Relaxed structures: TiVO4

In TiVO4, every Ti atom was replaced by Hf or W. Each began in the structure of TiVO4, and the atoms and the lattice relaxed within its symmetry.

HfVO4 (I-4m2), held on the lattice of TiVO4, spin-polarized, relaxed in PBE (VASP):
{"group": "I-4m2", "cell": {"a": 3.771, "c": 9.576}, "sites": [["Hf", "2a", 0, 0, 0], ["O", "4e", 0, 0, 0.2246], ["O", "4f", 0, 0.5, 0.0517], ["V", "2c", 0, 0.5, 0.25]]}
